Relaxed structures: NdGa2Sb

Superlattices of NdGa2Sb and YGa2Sb were built with (001) interfaces. Each has n planes of Nd and then n of Y, and n was varied. Each stands free: its atoms and lattice relaxed, so the two kinds of layer share one in-plane lattice. The two pure crystals are given unstrained, in the same structure.

NdGa2Sb (P4/mmm), spin-polarized, relaxed in PBEsol (VASP):
{"group": "P4/mmm", "cell": {"a": 4.448, "c": 4.371}, "sites": [["Ga", "2e", 0, 0.5, 0.5], ["Nd", "1a", 0, 0, 0], ["Sb", "1c", 0.5, 0.5, 0]]}

NdGa2Sb (P4/mmm), spin-polarized, relaxed in r2SCAN (VASP):
{"group": "P4/mmm", "cell": {"a": 4.551, "c": 4.443}, "sites": [["Ga", "2e", 0, 0.5, 0.5], ["Nd", "1a", 0, 0, 0], ["Sb", "1c", 0.5, 0.5, 0]]}

YGa2Sb (P4/mmm), relaxed in PBEsol (VASP):
{"group": "P4/mmm", "cell": {"a": 4.456, "c": 4.274}, "sites": [["Ga", "2e", 0, 0.5, 0.5], ["Sb", "1c", 0.5, 0.5, 0], ["Y", "1a", 0, 0, 0]]}
